Crystal record: Lu6CoO12 (R-3)

This crystal was built from Sc6IrO12 (R-3) by replacing Ir by Co, then replacing Sc by Lu.

Method
We optimised the atoms and lattice with plane-wave r2SCAN in our DFT code, keeping the symmetry. For comparison we relaxed it with the hybrid HSE06 (our DFT code) and PBEsol (our DFT code).

Computing times, on virtual CPUs of a shared AMD EPYC server
Method | k-points | One run
r2SCAN (our DFT code) | 5×5×5 | 2.5 min on 2 CPUs
PBEsol (our DFT code) | 5×5×5 | 1.7 min on 1 CPU
OFR2 (VASP) | 5×5×5 | not given
r2SCAN (our DFT code, second run) | 5×5×5 | 2 min on 1 CPU
HSE06 (our DFT code) | 5×5×5 | 86 s on 16 CPUs
One run is the wall time to compute the 19-atom cell from scratch, at fixed geometry with those k-points, plus any analysis of its bands, orbitals and charges, which differs between methods.

r2SCAN tends to overstate a metal's moments. HSE06 tends to make a metal's bands too wide and its moments too large, so a GGA is often nearer to measurement. The density of states is a broadened average over interpolated bands, and can be 20% or more from the value at the Fermi level itself. The spins were started parallel, and another order may lie lower. A review of the runs doubts the band gap from HSE06 (our DFT code), as the run may have ended in a false, metastable or unconverged electronic or spin state.

Properties
Property | Method and value
Formation energy (eV/atom) | r2SCAN gives −3.155, HSE06 gives −2.902, PBEsol gives −2.947
Spin moment per atom (μB) | r2SCAN gives 0.16, HSE06 gives 0.16, PBEsol gives 0.15
Volume per atom (Å³) | r2SCAN gives 12.23, HSE06 gives 12.39, PBEsol gives 12.07
Bulk modulus (GPa) | PBEsol gives 168
Density of states within 0.4 eV of E_F (states/eV per atom) | r2SCAN gives 0.42, HSE06 gives 0.17, PBEsol gives 0.58

It has no band gap in r2SCAN. It has none in HSE06 either. Local-orbital PBEsol in the program CP2K has no result, as it didn't converge within the allowed steps. PBEsol+DMFT in the program w2dynamics has no result, as its Monte Carlo chains stayed in different states.

Stability
At 0 K, r2SCAN finds no imaginary vibration at the zone centre, though the machine-learned potential SevenNet-l3i5 finds it unstable, with imaginary vibration at the zone centre (down to 100i cm⁻¹).

Structure
Trigonal, R-3 (No. 148, hexagonal axes), with a = 9.442 Å, c = 9.030 Å
O 18f (0.1892, 0.0451, 0.109), 18f (0.1090, 0.6302, 0.069)
Lu 18f (0.1222, 0.4048, 0.017)
Co 3a (0, 0, 0)